Crystal record: PdNiCu2Sn4 (P-3m1)

This crystal was built from PdNiAu2Sn4 (P-3m1; itself made from NiAuSn2 by substitution) by replacing Au by Cu.

Structure relaxed by PBEsol in the program VASP. Relaxed separately: the machine-learned potential SevenNet-l3i5.

Computing times, on virtual CPUs of a shared server
Method | k-points | One run
PBEsol (VASP) | 10×10×4 | 2.5 min on 4 CPUs
r2SCAN (VASP) | 10×10×4 | 22 min on 2 CPUs
SevenNet-l3i5 | n/a | under 1 s on 1 CPU
One run is the wall time to compute the 8-atom cell from scratch, at fixed geometry with those k-points, plus any analysis of its bands, orbitals and charges, which differs between methods.

The density of states is a broadened average over interpolated bands, and can be 20% or more from the value at the Fermi level itself. The properties listed below are for a state with no moment on Ni.

Property | PBEsol | SevenNet-l3i5
Formation energy (eV/atom) | −0.258 | −0.208
Volume per atom (Å³) | 18.22 | 19.01
Bulk modulus (GPa) | n/a | 85
Density of states at E_F (states/eV per atom) | 0.37 | n/a

It has no band gap in PBEsol.

At 0 K, SevenNet-l3i5 finds no imaginary vibration in a supercell of 32 atoms.

data_PdNiCu2Sn4
_symmetry_space_group_name_H-M 'P-3m1'
_symmetry_Int_Tables_number 164
_cell_length_a 4.037
_cell_length_b 4.037
_cell_length_c 10.325
_cell_angle_alpha 90
_cell_angle_beta 90
_cell_angle_gamma 120
loop_
_atom_site_label
_atom_site_fract_x
_atom_site_fract_y
_atom_site_fract_z
Ni1 0 0 0.5
Pd1 0 0 0
Sn1 0.3333 0.6667 0.1329
Sn2 0.6667 0.3333 0.3869
Cu1 0 0 0.2589